Relaxed structures: In2Ga3AlP6

The amount of Cd in In2Ga3AlP6 was varied, by putting it in place of one In atom (site 2 of 2) in cells of 36 and 24 atoms. In each cell the atoms and the lattice relaxed.

Cd substituting for In (site 2 of 2) in In2Ga3AlP6 (Cm), 16.7% Cd, spin-polarized, relaxed in PBE (VASP):
36
Lattice="-6.6478 -5.9648 0.0127 -6.6478 5.9648 0.0127 4.8543 0 -10.2561" pbc="T T T"
Ga 4.826 0 -10.247
P 2.513 0 -9.864
P -4.15 -2.001 -9.828
P -4.15 2.001 -9.828
In 1.805 -1.962 -8.473
In -4.843 0 -8.463
In 1.805 1.962 -8.473
P -0.728 -1.987 -8.076
P -7.367 0 -8.055
P -0.728 1.987 -8.076
Ga -7.865 -1.989 -6.764
Ga -1.22 0 -6.783
Ga -7.865 1.989 -6.764
P -3.564 -3.977 -6.263
P -3.563 0 -6.271
P -3.564 3.977 -6.263
Al -4.191 -1.985 -5.111
Al -10.855 0 -5.104
Al -4.191 1.985 -5.111
P -6.569 -1.98 -4.695
P 0.069 0 -4.712
P -6.569 1.98 -4.695
Ga -7.208 -3.97 -3.45
Ga -7.208 3.97 -3.45
Ga -7.204 0 -3.422
P -2.908 -1.971 -3.151
P -2.908 1.971 -3.151
P -9.58 0 -3.125
In -3.634 -3.948 -1.763
In -3.634 3.948 -1.763
Cd -3.67 0 -1.746
P -6.146 -3.973 -1.263
P -6.157 0 -1.257
P -6.146 3.973 -1.263
Ga -6.679 -1.973 0.003
Ga -6.679 1.973 0.003

Cd substituting for In (site 2 of 2) in In2Ga3AlP6 (Cm), 25% Cd, relaxed in PBE (VASP):
24
Lattice="-6.6559 1.9752 0.0263 0.0002 7.9015 -0.0001 -1.7747 -1.9753 -10.2807" pbc="T T T"
Ga -1.819 5.91 -10.276
P -4.129 1.965 -9.862
P -4.134 5.937 -9.882
In -4.834 -0.02 -8.466
In -4.831 3.97 -8.491
P -7.365 3.949 -8.085
P -7.365 7.9 -8.076
Ga -1.204 0 -6.801
Ga -1.208 3.949 -6.803
P -3.548 0.005 -6.274
P -3.555 3.946 -6.295
Al -4.192 1.981 -5.118
Al -4.188 5.92 -5.131
P -6.57 1.973 -4.699
P -6.562 5.93 -4.709
Ga -7.204 3.958 -3.448
Ga -7.209 7.896 -3.426
P -2.901 1.966 -3.159
P -2.911 5.938 -3.164
In -3.636 3.951 -1.754
Cd -3.675 7.9 -1.74
P -6.149 3.948 -1.256
P -6.162 7.905 -1.254
Ga -0.028 3.967 -0.011
